Relaxed structures: MgTaRuCu

The Mg and Ta atoms of MgTaRuCu were arranged in different patterns on the sites that they share. All patterns used one cell of 16 atoms with 8 of these sites, and the atoms and the lattice relaxed.

MgTaRuCu (P42/mmc), relaxed in r2SCAN (VASP):
{"group": "P4_2/mmc", "cell": {"a": 4.508, "c": 5.923}, "sites": [["Cu", "2d", 0, 0.5, 0.5], ["Mg", "2e", 0, 0, 0.25], ["Ru", "2c", 0, 0.5, 0], ["Ta", "2f", 0.5, 0.5, 0.25]]}

MgTaRuCu (P42/mmc), relaxed in PBEsol (GPAW):
{"group": "P4_2/mmc", "cell": {"a": 4.507, "c": 5.857}, "sites": [["Cu", "2d", 0, 0.5, 0.5], ["Mg", "2e", 0, 0, 0.25], ["Ru", "2c", 0, 0.5, 0], ["Ta", "2f", 0.5, 0.5, 0.25]]}

MgTaRuCu (P4222), relaxed in PBEsol (GPAW):
{"group": "P4_222", "cell": {"a": 6.155, "c": 6.355}, "sites": [["Cu", "4n", 0.2415, 0.2415, 0.25], ["Mg", "2a", 0, 0, 0], ["Mg", "2c", 0, 0.5, 0], ["Ru", "4o", 0.2665, 0.2665, 0.75], ["Ta", "2b", 0.5, 0.5, 0], ["Ta", "2d", 0, 0.5, 0.5]]}

MgTaRuCu (P4/nmm), relaxed in r2SCAN (VASP):
{"group": "P4/nmm", "origin": 2, "cell": {"a": 4.4, "c": 6.43}, "sites": [["Cu", "2c", 0.25, 0.25, 0.7627], ["Mg", "2a", 0.25, 0.75, 0], ["Ru", "2c", 0.25, 0.25, 0.2834], ["Ta", "2b", 0.25, 0.75, 0.5]]}

MgTaRuCu (P4/nmm), relaxed in PBEsol (GPAW):
{"group": "P4/nmm", "origin": 2, "cell": {"a": 4.376, "c": 6.438}, "sites": [["Cu", "2c", 0.25, 0.25, 0.7604], ["Mg", "2a", 0.25, 0.75, 0], ["Ru", "2c", 0.25, 0.25, 0.2849], ["Ta", "2b", 0.25, 0.75, 0.5]]}
